Trigonal Sn5GeC6 from first principles

This crystal was built from SiC (P63mc) by replacing Si by Sn, then relaxing it anew from the wurtzite structure, then replacing 16.7% of the Sn by Ge in an ordered pattern.

VASP relaxed the cell in PBEsol, with PBE PAW potentials (C, Ge_d, Sn_d), a 520 eV cutoff, Gaussian smearing of 0.02 eV. That geometry also served for the hybrid HSE06@PBE (GPAW). A copy was also relaxed with the machine-learned potential PET-OMAD-S+D3(BJ).

Computing times, on virtual CPUs of a shared Intel Xeon server
Method | k-points | One run
PBEsol (VASP) | 4×5×5 | not given
HSE06@PBE (GPAW) | 3×3×3 | 2.8 min on 2 CPUs
PET-OMAD-S+D3(BJ) | n/a | under 1 s on 1 CPU
One run is the wall time to compute the 12-atom cell from scratch, at fixed geometry with those k-points, plus any analysis of its bands, orbitals and charges, which differs between methods.

The formation energy's elemental references include diamond-cubic C.

{"space_group": "P31m (No. 157)", "abc_angstrom": [6.058, 6.058, 5.727], "angles": [90, 90, 120], "sites": [["C", "1a", 0, 0, 0.8479], ["C", "2b", 0.3333, 0.6667, 0.8797], ["C", "3c", 0, 0.6895, 0.3814], ["Ge", "1a", 0, 0, 0.4997], ["Sn", "2b", 0.3333, 0.6667, 0.5006], ["Sn", "3c", 0, 0.6734, 0.9992]]}

Property | Method and value
Band gap (eV) | PBEsol gives 1.22, HSE06@PBE gives 2.05
Formation energy (eV/atom) | PBEsol gives 0.701, PET-OMAD-S+D3(BJ) gives 0.657
Volume per atom (Å³) | PBEsol gives 15.17, PET-OMAD-S+D3(BJ) gives 14.90
Bulk modulus (GPa) | PBEsol gives 142, PET-OMAD-S+D3(BJ) gives 139

In PBEsol the gap is direct in this ordered cell; the valence edge is mainly C p; the conduction edge is mainly C s and Sn s.

At 0 K, PBEsol finds no imaginary vibration at the zone centre. In PBEsol it is unstable against its elements.